Ga4C (R-3m)

The starting structure is that of B4C (R-3m), with B replaced by Ga.

PBE: plane-wave DFT (GPAW), gave the structure
SevenNet-l3i5: machine-learned potential, relaxed for itself

Computing times, on virtual CPUs of a shared server
Method | k-points | One run
PBE (GPAW) | 5×5×5 | 2 min on 2 CPUs
r2SCAN (VASP) | 5×5×5 | not given
SevenNet-l3i5 | n/a | under 1 s on 1 CPU
One run is the wall time to compute the 15-atom cell from scratch, at fixed geometry with those k-points, plus any analysis of its bands, orbitals and charges, which differs between methods.

The density of states is a broadened average over interpolated bands, and can be 20% or more from the value at the Fermi level itself. The formation energy's elemental references include diamond-cubic C.

The crystal is trigonal (R-3m). Its primitive cell in POSCAR format:
Ga4C
1.0
3.8347 2.214 5.8439
-3.8347 2.214 5.8439
0 -4.4279 5.8439
C Ga
3 12
Direct
0.5761 0.5761 0.5761
0.4239 0.4239 0.4239
0.5 0.5 0.5
0.3586 0.7764 0.7764
0.7764 0.7764 0.3586
0.7764 0.3586 0.7764
0.6414 0.2236 0.2236
0.2236 0.2236 0.6414
0.2236 0.6414 0.2236
0.656 0.009 0.009
0.009 0.009 0.656
0.009 0.656 0.009
0.344 0.991 0.991
0.991 0.991 0.344
0.991 0.344 0.991

Property | PBE | SevenNet-l3i5
Formation energy (eV/atom) | 0.278 | 0.200
Volume per atom (Å³) | 19.85 | 19.59
Bulk modulus (GPa) | n/a | 49
Density of states within 0.4 eV of E_F (states/eV per atom) | 0.30 | n/a

It has no band gap in PBE, and the states at the Fermi level are mainly Ga p and Ga s.

At 0 K, SevenNet-l3i5 finds no imaginary vibration at the zone centre. In PBE it is unstable against its elements.